Relaxed structures: Ga3Al5Sb8

In Ga3Al5Sb8, a fraction x of the Sb atoms was replaced by As. Every composition used one cell of 16 atoms with 8 of these sites, and the atoms and the lattice relaxed.

Ga3Al5Sb7As (P1), relaxed in PBE (VASP):
16
Lattice="-7.5527 -4.3602 0.0011 -7.5544 4.363 0.0022 2.5194 -0.0014 -7.1189" pbc="T T T"
Al -8.8 2.174 -7.115
Sb -8.834 -2.181 -4.476
Sb -12.586 -0.031 -4.443
Sb -5.034 0.035 -4.45
Sb -8.789 2.181 -4.423
Ga -6.291 -2.181 -3.607
Al -2.515 -0.007 -3.551
Al -10.066 0.005 -3.548
Ga -6.293 2.182 -3.422
Sb -6.295 -2.178 -0.901
Sb -10.066 -0.012 -0.877
Sb -2.52 0.004 -0.882
As -6.298 2.185 -0.881
Al -7.499 0.106 -0.037
Al -3.895 2.179 -0.044
Ga -7.513 4.277 -0.025

Ga3Al5Sb3As5 (Cm), relaxed in PBE (VASP):
{"group": "Cm", "cell": {"a": 14.523, "b": 8.378, "c": 7.257, "beta": 109.54}, "sites": [["Al", "2a", 0.2433, 0.5, 0.5087], ["Al", "2a", 0.2533, 0, 0.5147], ["Al", "2a", 0.4927, 0, 0.9897], ["Al", "4b", 0.2552, 0.251, 0.9894], ["As", "2a", 0.4369, 0, 0.6249], ["As", "4b", 0.1875, 0.2493, 0.6244], ["As", "4b", 0.4377, 0.2457, 0.1244], ["Ga", "2a", 0.4976, 0.5, 0.0152], ["Ga", "4b", 0.0012, 0.2595, 0.4966], ["Sb", "2a", 0.1859, 0.5, 0.1216], ["Sb", "2a", 0.1904, 0, 0.1288], ["Sb", "2a", 0.4367, 0.5, 0.6268]]}

Ga3Al5Sb2As6 (Cm), relaxed in PBE (VASP):
{"group": "Cm", "cell": {"a": 14.356, "b": 8.289, "c": 7.171, "beta": 109.51}, "sites": [["Al", "2a", 0.2461, 0.5, 0.4791], ["Al", "2a", 0.2592, 0, 0.5134], ["Al", "2a", 0.4998, 0, 0.0046], ["Al", "4b", 0.2479, 0.2376, 0.0058], ["As", "2a", 0.0611, 0.5, 0.3713], ["As", "2a", 0.315, 0, 0.8809], ["As", "4b", 0.0629, 0.2547, 0.8755], ["As", "4b", 0.312, 0.2459, 0.3757], ["Ga", "2a", 0.0032, 0, 0.9838], ["Ga", "4b", 0.4981, 0.2407, 0.5033], ["Sb", "2a", 0.0644, 0, 0.3758], ["Sb", "2a", 0.3093, 0.5, 0.8706]]}

Ga3Al5As8 (Cm), relaxed in PBE (VASP):
{"group": "Cm", "cell": {"a": 14.056, "b": 8.117, "c": 7.028, "beta": 109.48}, "sites": [["Al", "2a", 0.2502, 0.5, 0.5002], ["Al", "2a", 0.2505, 0, 0.5005], ["Al", "2a", 0.4995, 0, 0.9997], ["Al", "4b", 0.2502, 0.2498, 0], ["As", "2a", 0.0629, 0.5, 0.3742], ["As", "2a", 0.0631, 0, 0.3754], ["As", "2a", 0.3118, 0.5, 0.8745], ["As", "2a", 0.3124, 0, 0.8751], ["As", "4b", 0.0629, 0.2509, 0.8759], ["As", "4b", 0.3118, 0.25, 0.3745], ["Ga", "2a", 0.4999, 0.5, 0.9997], ["Ga", "4b", 0.4999, 0.25, 0.5]]}
